Computed properties of Au3Ag2Sn2 (C2/m)

The starting structure is a calculated one from the Alexandria database (agm003307799).

PBEsol: plane-wave DFT (our DFT code), gave the structure

Computing times, on virtual CPUs of a shared AMD EPYC server
Method | k-points | One run
PBEsol (our DFT code) | 10×10×6 | 85 s on 1 CPU
r2SCAN (VASP) | 10×10×6 | not given
TASK (VASP) | 10×10×6 | not given
HSE06 (our DFT code) | 10×10×6 | 54 s on 12 CPUs
One run is the wall time to compute the 7-atom cell from scratch, at fixed geometry with those k-points, plus any analysis of its bands, orbitals and charges, which differs between methods.

The density of states is a broadened average over interpolated bands, and can be 20% or more from the value at the Fermi level itself.

data_Au3Ag2Sn2
_symmetry_space_group_name_H-M 'C2/m'
_symmetry_Int_Tables_number 12
_cell_length_a 10.199
_cell_length_b 4.101
_cell_length_c 6.562
_cell_angle_alpha 90
_cell_angle_beta 103.8
_cell_angle_gamma 90
loop_
_atom_site_label
_atom_site_fract_x
_atom_site_fract_y
_atom_site_fract_z
Ag1 0.4227 0 0.2891
Sn1 0.6985 0 0.1644
Au1 0 0 0
Au2 0.1327 0 0.4319

Property | PBEsol
Formation energy (eV/atom) | −0.066
Volume per atom (Å³) | 19.04
Bulk modulus (GPa) | 93
Density of states at E_F (states/eV per atom) | 0.36
Shear modulus (GPa) | 15
Debye temperature from elasticity (K) | 137
Highest phonon at Γ (cm⁻¹) | 153

It has no band gap in PBEsol. It has none in HSE06 either. The machine-learned potential PET-MAD-S 1.6 has no result, as it relaxes the parent to another structure.

At 0 K, PBEsol finds no imaginary vibration at the zone centre.